Crystal record: CsKB6H6 (F-43m)

CsKB6H6 was derived from KB3H3 (Fm-3m) by replacing 50% of the K by Cs in an ordered pattern.

The geometry is from PBEsol (Quantum ESPRESSO, 45 Ry cutoff) under symmetry constraints. Single-point runs followed with the hybrid r2SCAN0 (VASP). Values from the machine-learned potential PET-OMat-S follow a separate relaxation.

Computing times, on virtual CPUs of a shared server
Method | k-points | One run
PBEsol (Quantum ESPRESSO) | 5×5×5 | 2.6 min on 1 CPU
SCAN (VASP) | 5×5×5 | not given
r2SCAN0 (VASP) | 3×3×3 | not given
PET-OMat-S | n/a | under 1 s on 1 CPU
One run is the wall time to compute the 14-atom cell from scratch, at fixed geometry with those k-points, plus any analysis of its bands, orbitals and charges, which differs between methods.

The r2SCAN0 k-mesh misses a band edge, which was reached by a step of 0.30 eV along the PBEsol bands.

The crystal is cubic (F-43m). Its primitive cell in extended XYZ format, in Å:
14
Lattice="0 4.5624 4.5624 4.5624 0 4.5624 4.5624 4.5624 0" pbc="T T T"
H 4.562 4.562 6.689
H 4.562 6.689 4.562
H 6.689 4.562 4.562
H 4.562 4.562 2.436
H 4.562 2.436 4.562
H 2.436 4.562 4.562
B 4.562 7.905 4.562
B 4.562 4.562 7.905
B 7.905 4.562 4.562
B 4.562 4.562 1.22
B 4.562 1.22 4.562
B 1.22 4.562 4.562
Cs 2.281 2.281 2.281
K 6.844 6.844 6.844

Band gap (eV): PBEsol gives 4.52, r2SCAN0 gives 6.51
Formation energy (eV/atom): PBEsol gives −0.294, PET-OMat-S gives −0.318
Volume per atom (Å³): PBEsol gives 13.57, PET-OMat-S gives 14.82
Mean static permittivity: PBEsol gives 6.4

In PBEsol the gap is indirect; the valence edge is mainly B p; the conduction edge is mainly B p and Cs d.

At 0 K, PBEsol finds no imaginary vibration at the zone centre. Its PBEsol energy of mixing from KB3H3 and CsB3H3 in the Fm-3m structure is +8 meV/atom.